Relaxed structures: Ge3Si3N8

In Ge3Si3N8, one Si atom in 6 (site 1 of 2) was replaced by Al or Bi. All runs used one cell of 28 atoms, in which the atoms and the lattice relaxed.

Al substituting for Si (site 1 of 2) in Ge3Si3N8 (C2), 1 in 6, spin-polarized, relaxed in PBE (VASP):
28
Lattice="-0.0151 6.6321 0 0 0 -6.7514 -6.7608 -0.0049 0" pbc="T T T"
Ge -0.781 1.672 -6.708
Ge -5.995 4.955 -6.708
N -1.83 3.173 -6.475
N -4.946 3.454 -6.475
Ge -3.38 -0.002 -6.004
N -6.495 1.403 -5.172
N -0.281 5.225 -5.172
Si -5.091 2.461 -5.059
Si -1.685 4.166 -5.059
N -3.638 1.483 -4.91
N -3.138 5.144 -4.91
Si 0 0 -4.162
N -1.526 3.16 -3.632
N -5.25 3.467 -3.632
Ge -2.585 1.643 -3.376
Ge -4.191 4.984 -3.376
N -1.431 0.174 -3.158
N -5.345 6.453 -3.158
Ge -0.008 3.316 -2.57
N -3.644 1.793 -1.874
N -3.132 4.834 -1.874
Si -5.067 0.815 -1.724
Si -1.708 5.812 -1.724
N -6.493 1.818 -1.498
N -0.283 4.809 -1.498
Al -3.388 3.314 -0.784
N -1.851 0.177 -0.289
N -4.925 6.45 -0.289

Bi substituting for Si (site 1 of 2) in Ge3Si3N8 (C2), 1 in 6, spin-polarized, relaxed in PBE (VASP):
28
Lattice="0.0012 6.693 0 0 0 -6.9184 -6.8383 -0.0219 0" pbc="T T T"
Ge -0.657 1.641 -6.842
Ge -6.18 5.03 -6.842
N -1.59 3.183 -6.478
N -5.247 3.489 -6.478
Ge -3.419 -0.011 -6.2
N -6.53 1.353 -5.263
N -0.308 5.319 -5.263
N -3.682 1.51 -5.098
Si -5.187 2.458 -5.09
Si -1.65 4.214 -5.09
N -3.155 5.161 -5.098
Si 0 0 -4.256
N -1.542 3.195 -3.655
N -5.296 3.476 -3.655
Ge -2.588 1.627 -3.567
Ge -4.25 5.044 -3.567
N -1.404 0.223 -3.26
N -5.434 6.448 -3.26
Ge 0.001 3.347 -2.571
N -3.689 1.566 -2.089
N -3.148 5.105 -2.089
Si -5.153 0.697 -1.809
Si -1.685 5.974 -1.809
N -6.51 1.795 -1.519
N -0.327 4.876 -1.519
Bi -3.419 3.336 -0.786
N -1.853 0.222 -0.314
N -4.985 6.449 -0.314
